Computed properties of LiIn7 (P-6m2)

LiIn7 was built from LiMg7 (P-6m2; itself made from Mg by substitution) by replacing Mg by In.

The geometry is from PBEsol (VASP, 520 eV cutoff) under symmetry constraints. Values from the machine-learned potential MACE-MPA-0 follow a separate relaxation.

Computing times, on virtual CPUs of a shared server
Method | k-points | One run
PBEsol (VASP) | 14×14×2 | 3.6 min on 2 CPUs
r2SCAN (VASP) | 14×14×2 | 22 min on 6 CPUs
MACE-MPA-0 | n/a | under 1 s on 1 CPU
One run is the wall time to compute the 8-atom cell from scratch, at fixed geometry with those k-points, plus any analysis of its bands, orbitals and charges, which differs between methods.

The density of states is a broadened average over interpolated bands, and can be 20% or more from the value at the Fermi level itself.

The crystal is hexagonal (P-6m2). Its primitive cell in extended XYZ format, in Å:
8
Lattice="3.2631 0 0 -1.6316 2.8259 0 0 0 21.1888" pbc="T T T"
Li 1.632 0.942 0
In 0 1.884 13.383
In 1.632 0.942 16.21
In 0 1.884 18.895
In 0 1.884 2.294
In 1.632 0.942 4.978
In 0 1.884 7.806
In 1.632 0.942 10.594

Formation energy (eV/atom): PBEsol gives −0.046, MACE-MPA-0 gives −0.045
Volume per atom (Å³): PBEsol gives 24.42, MACE-MPA-0 gives 25.93
Density of states at E_F (states/eV per atom): PBEsol gives 0.42

It has no band gap in PBEsol, and the states at the Fermi level are mainly In p and In s.

At 0 K, MACE-MPA-0 finds a vibration that is very soft or unstable.